Ag2CdSnO4 (P4mm)

Ag2CdSnO4 was modelled from Cu2ZnSnO4 (P4mm; itself made from SnO by substitution) by replacing Zn by Cd, then replacing Cu by Ag.

Method
Structure relaxed by rVV10 in our DFT code.

Computing times, on virtual CPUs of a shared Intel Xeon (Granite Rapids) server
Method | k-points | One run
rVV10 (our DFT code) | 9×9×4 | 86 s on 1 CPU
r2SCAN (VASP) | 9×9×4 | not given
HSE06 (our DFT code) | 5×5×3 | 3.6 min on 2 CPUs
One run is the wall time to compute the 8-atom cell from scratch, at fixed geometry with those k-points, plus any analysis of its bands, orbitals and charges, which differs between methods.

A machine-learned potential finds that this structure, once disturbed, distorts and gains at least 90 meV per atom. The density of states is a broadened average over interpolated bands, and can be 20% or more from the value at the Fermi level itself. The geometry comes from the rVV10 functional, which tends to make lattice constants too large, by up to about 3%.

Structure
data_Ag2CdSnO4
_symmetry_space_group_name_H-M 'P4mm'
_symmetry_Int_Tables_number 99
_cell_length_a 4.268
_cell_length_b 4.268
_cell_length_c 6.993
_cell_angle_alpha 90
_cell_angle_beta 90
_cell_angle_gamma 90
loop_
_atom_site_label
_atom_site_fract_x
_atom_site_fract_y
_atom_site_fract_z
O1 0 0.5 0.0144
O2 0 0.5 0.4797
Ag1 0 0 0.0783
Ag2 0.5 0.5 0.4084
Cd1 0.5 0.5 0.9157
Sn1 0 0 0.6094

Properties
Formation energy (eV/atom): rVV10 gives −0.572
Volume per atom (Å³): rVV10 gives 15.93
Density of states at E_F (states/eV per atom): rVV10 gives 0.34

It has no band gap in rVV10, and the states at the Fermi level are mainly O p and Ag d.